Relaxed structures: YScO4

The amount of Ti in YScO4 was varied, by putting it in place of one Y atom in cells of 48 and 24 atoms. In each cell the atoms and the lattice relaxed.

YScO4 (Cm), relaxed in r2SCAN+rVV10:
{"group": "Cm", "cell": {"a": 6.672, "b": 3.55, "c": 5.925, "beta": 96.1}, "sites": [["O", "2a", 0.0366, 0, 0.3875], ["O", "2a", 0.0841, 0.5, 0.7636], ["O", "2a", 0.2747, 0.5, 0.6627], ["O", "2a", 0.326, 0, 0.096], ["Sc", "2a", 0.3592, 0, 0.4548], ["Y", "2a", 0.4983, 0.5, 0.9992]]}

YScO4 (Cm), relaxed in HISS:
{"group": "Cm", "cell": {"a": 6.672, "b": 3.527, "c": 5.933, "beta": 95.93}, "sites": [["O", "2a", 0.0363, 0, 0.3856], ["O", "2a", 0.0855, 0.5, 0.761], ["O", "2a", 0.2721, 0.5, 0.6664], ["O", "2a", 0.3262, 0, 0.0968], ["Sc", "2a", 0.3596, 0, 0.4548], ["Y", "2a", 0.4991, 0.5, 0.9992]]}

Ti substituting for Y in YScO4 (Cm), 12.5% Ti, spin-polarized, relaxed in r2SCAN:
48
Lattice="6.0373 0 5.8379 -0.6339 7.0443 5.8817 -0.6339 -7.0443 5.8817" pbc="T T T"
O 1.291 0 1.763
Sc 0.569 -1.737 3.162
Sc 0.569 1.737 3.162
O 0.609 -1.801 5.319
O 0.609 1.801 5.319
O 4.097 0 5.362
Y -0.618 -3.585 5.904
Y 2.749 -1.769 5.914
Y -0.581 0 5.868
Y 2.749 1.769 5.914
Y -0.618 3.585 5.904
O 5.474 -1.559 7.055
O 5.474 1.559 7.055
O 1.959 -3.571 7.239
O 1.959 3.571 7.239
O 1.946 0 7.257
O 0.643 -3.532 7.866
O 3.886 -1.751 7.935
O 0.626 0 7.866
O 3.886 1.751 7.935
O 0.643 3.532 7.866
Sc 3.334 0 9.022
Sc 3.293 -3.523 9.062
Sc -0.066 -1.749 9.091
Sc -0.066 1.749 9.091
Sc 3.293 3.523 9.062
O 2.068 -5.349 9.492
O 5.426 -3.556 9.457
O 1.983 -1.798 9.498
O 5.471 0 9.454
O 1.983 1.798 9.498
O 5.426 3.556 9.457
O 2.068 5.349 9.492
O 3.325 0 11.126
O 3.297 -3.508 11.171
O -0.111 -1.542 11.223
O -0.111 1.542 11.223
O 3.297 3.508 11.171
Y 2.069 -1.727 11.74
Y 2.069 1.727 11.74
O 4.697 -1.759 13.117
O 1.413 0 13.144
O 4.697 1.759 13.117
O 3.362 -1.757 13.71
O 3.362 1.757 13.71
Sc 2.65 0 14.963
O 4.725 0 15.449
Ti 4.736 0 17.527

Ti substituting for Y in YScO4 (Cm), 12.5% Ti, spin-polarized, relaxed in PBEsol:
48
Lattice="6.0255 0 5.7955 -0.6245 7.011 5.8306 -0.6245 -7.011 5.8306" pbc="T T T"
O 1.285 0 1.75
Sc 0.576 -1.73 3.141
Sc 0.576 1.73 3.141
O 0.61 -1.793 5.279
O 4.078 0 5.326
O 0.61 1.793 5.279
Y -0.58 0 5.818
Y -0.614 -3.57 5.851
Y 2.739 -1.76 5.863
Y 2.739 1.76 5.863
Y -0.614 3.57 5.851
O 5.469 -1.547 7.001
O 5.469 1.547 7.001
O 1.964 -3.552 7.182
O 1.949 0 7.198
O 1.964 3.552 7.182
O 0.65 -3.513 7.801
O 0.633 0 7.801
O 0.65 3.513 7.801
O 3.885 -1.741 7.866
O 3.885 1.741 7.866
Sc 3.342 0 8.948
Sc 3.302 -3.505 8.985
Sc -0.048 -1.74 9.016
Sc -0.048 1.74 9.016
Sc 3.302 3.505 8.985
O 2.069 -5.322 9.409
O 5.421 -3.535 9.377
O 1.997 -1.787 9.409
O 5.464 0 9.379
O 1.997 1.787 9.409
O 5.421 3.535 9.377
O 2.069 5.322 9.409
O 3.326 0 11.041
O 3.3 -3.493 11.081
O -0.089 -1.544 11.127
O -0.089 1.544 11.127
O 3.3 3.493 11.081
Y 2.074 -1.721 11.639
Y 2.074 1.721 11.639
O 4.699 -1.751 13.013
O 1.42 0 13.033
O 4.699 1.751 13.013
O 3.366 -1.748 13.599
O 3.366 1.748 13.599
Sc 2.663 0 14.843
O 4.73 0 15.325
Ti 4.733 0 17.39

Ti substituting for Y in YScO4 (Cm), 12.5% Ti, spin-polarized, relaxed in r2SCAN+rVV10:
48
Lattice="6.0215 0 5.8181 -0.6342 7.0261 5.8638 -0.6342 -7.0261 5.8638" pbc="T T T"
O 1.284 0 1.76
Sc 0.566 -1.732 3.151
Sc 0.566 1.732 3.151
O 0.607 -1.796 5.303
O 4.085 0 5.343
O 0.607 1.796 5.303
Y -0.617 -3.576 5.887
Y 2.742 -1.763 5.894
Y -0.581 0 5.852
Y 2.742 1.763 5.894
Y -0.617 3.576 5.887
O 5.456 -1.554 7.03
O 5.456 1.554 7.03
O 1.95 -3.56 7.214
O 1.938 0 7.231
O 1.95 3.56 7.214
O 0.639 -3.521 7.846
O 0.622 0 7.846
O 0.639 3.521 7.846
O 3.877 -1.747 7.909
O 3.877 1.747 7.909
Sc 3.282 -3.515 9.031
Sc 3.32 0 8.996
Sc 3.282 3.515 9.031
Sc -0.068 -1.744 9.062
Sc -0.068 1.744 9.062
O 5.41 -3.546 9.423
O 5.451 0 9.422
O 5.41 3.546 9.423
O 2.058 -5.333 9.458
O 1.979 -1.79 9.464
O 1.979 1.79 9.464
O 2.058 5.333 9.458
O 3.287 -3.499 11.137
O 3.314 0 11.095
O 3.287 3.499 11.137
O -0.112 -1.538 11.19
O -0.112 1.538 11.19
Y 2.062 -1.723 11.705
Y 2.062 1.723 11.705
O 4.682 -1.755 13.072
O 1.404 0 13.103
O 4.682 1.755 13.072
O 3.35 -1.752 13.67
O 3.35 1.752 13.67
Sc 2.64 0 14.915
O 4.711 0 15.396
Ti 4.72 0 17.472

Ti substituting for Y in YScO4 (Cm), 12.5% Ti, spin-polarized, relaxed in HISS:
48
Lattice="6.0405 0 5.8711 -0.6027 6.9892 5.8825 -0.6027 -6.9892 5.8825" pbc="T T T"
O 1.276 0 1.828
Sc 0.602 -1.727 3.188
Sc 0.602 1.727 3.188
O 0.621 -1.77 5.313
O 0.621 1.77 5.313
O 4.051 0 5.365
Y -0.597 -3.54 5.894
Y 2.747 -1.739 5.888
Y -0.586 0 5.886
Y 2.747 1.739 5.888
Y -0.597 3.54 5.894
O 5.333 -1.644 7.243
O 5.333 1.644 7.243
O 2 -3.504 7.278
O 1.999 0 7.288
O 2 3.504 7.278
O 0.704 -3.505 7.849
O 4.044 -1.724 7.833
O 0.702 0 7.847
O 4.044 1.724 7.833
O 0.704 3.505 7.849
Sc 3.323 -3.499 9.085
Sc -0.018 -1.728 9.098
Sc 3.33 0 9.077
Sc -0.018 1.728 9.098
Sc 3.323 3.499 9.085
O 2.114 -5.278 9.501
O 5.434 -3.506 9.487
O 2.087 -1.759 9.498
O 5.446 0 9.499
O 2.087 1.759 9.498
O 5.434 3.506 9.487
O 2.114 5.278 9.501
O 3.33 -3.486 11.191
O -0.054 -1.61 11.22
O 3.338 0 11.178
O -0.054 1.61 11.22
O 3.33 3.486 11.191
Y 2.096 -1.726 11.77
Y 2.096 1.726 11.77
O 4.732 -1.755 13.16
O 1.423 0 13.179
O 4.732 1.755 13.16
O 3.43 -1.746 13.716
O 3.43 1.746 13.716
Sc 2.748 0 14.988
O 4.822 0 15.412
Ti 4.835 0 17.587

Ti substituting for Y in YScO4 (Cm), 25% Ti, spin-polarized, relaxed in r2SCAN:
24
Lattice="-0.697 3.5309 5.867 -0.697 -3.5309 5.867 6.5665 3.5309 -0.1268" pbc="T T T"
O 1.228 0 1.687
O 4.422 1.805 2.044
Sc 0.467 1.737 3.135
Sc 3.829 3.531 3.09
O 2.503 1.654 3.606
O 5.999 3.531 3.553
O 3.826 3.531 5.176
O 0.454 -1.977 5.334
O 3.998 0 5.266
O 0.454 1.977 5.334
Y -0.63 0 5.923
Y 2.666 1.781 5.86
Y 2.666 5.281 5.86
O 5.29 1.61 6.948
O 5.29 5.452 6.948
O 1.755 0 7.112
O 1.914 3.531 7.181
O 0.533 0 7.905
O 3.725 1.726 7.911
Sc -0.23 1.794 9.002
Sc 3.114 3.531 9.004
O 5.202 3.531 9.415
O 1.806 1.877 9.473
Ti -1.355 0 11.618

Ti substituting for Y in YScO4 (Cm), 25% Ti, spin-polarized, relaxed in PBEsol:
24
Lattice="-0.6766 3.5018 5.8103 -0.6766 -3.5018 5.8103 6.5733 3.5018 -0.102" pbc="T T T"
O 1.235 0 1.687
O 4.435 1.786 2.018
Sc 0.492 1.723 3.117
Sc 3.859 3.502 3.072
O 6.006 3.502 3.538
O 2.528 1.647 3.569
O 4.009 0 5.239
O 3.845 3.502 5.15
O 0.482 -1.95 5.287
O 0.482 1.95 5.287
Y 2.67 1.763 5.809
Y 2.67 5.24 5.809
Y -0.631 0 5.867
O 5.336 1.58 6.908
O 5.336 5.424 6.908
O 1.788 0 7.076
O 1.934 3.502 7.129
O 0.552 0 7.829
O 3.759 1.716 7.829
Sc -0.184 1.779 8.928
Sc 3.164 3.502 8.928
O 1.851 1.855 9.38
O 5.24 3.502 9.35
Ti -1.333 0 11.518

Ti substituting for Y in YScO4 (Cm), 25% Ti, spin-polarized, relaxed in r2SCAN+rVV10:
24
Lattice="-0.6966 3.5223 5.8506 -0.6966 -3.5223 5.8506 6.5465 3.5223 -0.1284" pbc="T T T"
O 1.222 0 1.689
O 4.411 1.801 2.039
Sc 0.462 1.732 3.125
Sc 3.808 3.522 3.084
O 5.976 3.522 3.539
O 2.498 1.654 3.591
O 3.981 0 5.25
O 3.813 3.522 5.164
O 0.455 -1.971 5.319
O 0.455 1.971 5.319
Y 2.658 1.776 5.845
Y 2.658 5.269 5.845
Y -0.627 0 5.906
O 5.27 1.604 6.92
O 5.27 5.441 6.92
O 1.746 0 7.09
O 1.906 3.522 7.161
O 0.529 0 7.889
O 3.714 1.721 7.89
Sc -0.235 1.791 8.975
Sc 3.103 3.522 8.976
O 1.801 1.868 9.442
O 5.184 3.522 9.385
Ti -1.356 0 11.588

Ti substituting for Y in YScO4 (Cm), 25% Ti, spin-polarized, relaxed in HISS:
24
Lattice="-0.6781 3.4895 5.8482 -0.6781 -3.4895 5.8482 6.559 3.4895 -0.1061" pbc="T T T"
O 1.242 0 1.69
O 4.462 1.788 2.008
Sc 0.488 1.72 3.131
Sc 3.832 3.49 3.095
O 2.525 1.647 3.606
O 6.002 3.49 3.569
O 3.836 3.49 5.174
O 0.459 -1.959 5.323
O 4.021 0 5.263
O 0.459 1.959 5.323
Y 2.665 1.759 5.846
Y 2.665 5.22 5.846
Y -0.631 0 5.904
O 5.276 1.594 6.974
O 5.276 5.385 6.974
O 1.773 0 7.121
O 1.917 3.49 7.176
O 0.567 0 7.854
O 3.784 1.702 7.856
Sc -0.19 1.769 8.979
Sc 3.142 3.49 8.977
O 5.221 3.49 9.42
O 1.847 1.842 9.454
Ti -1.319 0 11.587
